Relaxed structures: SrIn2Bi

Films of SrIn2Bi were cut with (001) or (100) faces. Each has the bulk's composition, and bare surfaces. Indices refer to the conventional cell of the ordered crystal (Pmmn). The in-plane lattice was held at the bulk's, and all atoms relaxed.

SrIn2Bi (Pmmn), relaxed in PBEsol:
{"group": "Pmmn", "origin": 2, "cell": {"a": 4.865, "b": 6.636, "c": 7.58}, "sites": [["Bi", "2b", 0.25, 0.75, 0.833], ["In", "4e", 0.25, 0.014, 0.3789], ["Sr", "2a", 0.25, 0.25, 0.8606]]}

The (001) surface of SrIn2Bi (Pmmn), 15.2 Å film, relaxed in r2SCAN:
16
Lattice="4.7801 0 0 0 6.7615 0 0 0 26.0472" pbc="T T F"
Bi 0 3.381 6.264
Sr 0 0 6.546
In 2.39 1.929 8.05
In 2.39 4.832 8.05
In 0 1.572 9.974
In 0 5.189 9.974
Bi 2.39 0 11.669
Sr 2.39 3.381 11.937
Sr 0 0 14.11
Bi 0 3.381 14.378
In 2.39 1.809 16.073
In 2.39 4.953 16.073
In 0 1.451 17.997
In 0 5.31 17.997
Sr 2.39 3.381 19.501
Bi 2.39 0 19.783

The (001) surface of SrIn2Bi (Pmmn), 15.2 Å film, relaxed in PBEsol:
16
Lattice="4.8648 0 0 0 6.6361 0 0 0 26.0472" pbc="T T F"
Bi 0 3.318 6.574
Sr 0 0 6.781
In 2.432 1.848 8.296
In 2.432 4.788 8.296
In 0 1.601 10.148
In 0 5.035 10.148
Bi 2.432 0 11.744
Sr 2.432 3.318 11.998
Sr 0 0 14.05
Bi 0 3.318 14.303
In 2.432 1.717 15.899
In 2.432 4.919 15.899
In 0 1.47 17.751
In 0 5.166 17.751
Sr 2.432 3.318 19.266
Bi 2.432 0 19.473

The (100) surface of SrIn2Bi (Pmmn), 9.7 Å film, relaxed in r2SCAN:
16
Lattice="6.7615 0 0 0 7.9803 0 0 0 20.2979" pbc="T T F"
Bi 0 1.542 6.422
Sr 3.381 1.261 6.64
In 1.612 4.457 6.665
In 5.15 4.457 6.665
Sr 0 7.059 8.713
Bi 3.381 6.66 8.909
In 1.557 2.833 9.201
In 5.205 2.833 9.201
In 1.824 5.148 11.096
In 4.938 5.148 11.096
Bi 0 1.321 11.389
Sr 3.381 0.921 11.585
In 1.769 3.523 13.633
In 4.992 3.523 13.633
Sr 0 6.719 13.658
Bi 3.381 6.438 13.876

The (100) surface of SrIn2Bi (Pmmn), 9.7 Å film, relaxed in PBEsol:
16
Lattice="6.6361 0 0 0 7.581 0 0 0 20.2979" pbc="T T F"
Bi 0 1.541 6.407
Sr 3.318 1.109 6.521
In 1.656 4.42 6.534
In 4.98 4.42 6.534
Sr 0 6.67 8.729
Bi 3.318 6.285 8.913
In 1.619 2.733 9.091
In 5.017 2.733 9.091
In 1.699 4.848 11.207
In 4.937 4.848 11.207
Bi 0 1.296 11.385
Sr 3.318 0.911 11.569
In 1.662 3.161 13.764
In 4.974 3.161 13.764
Sr 0 6.472 13.777
Bi 3.318 6.04 13.891
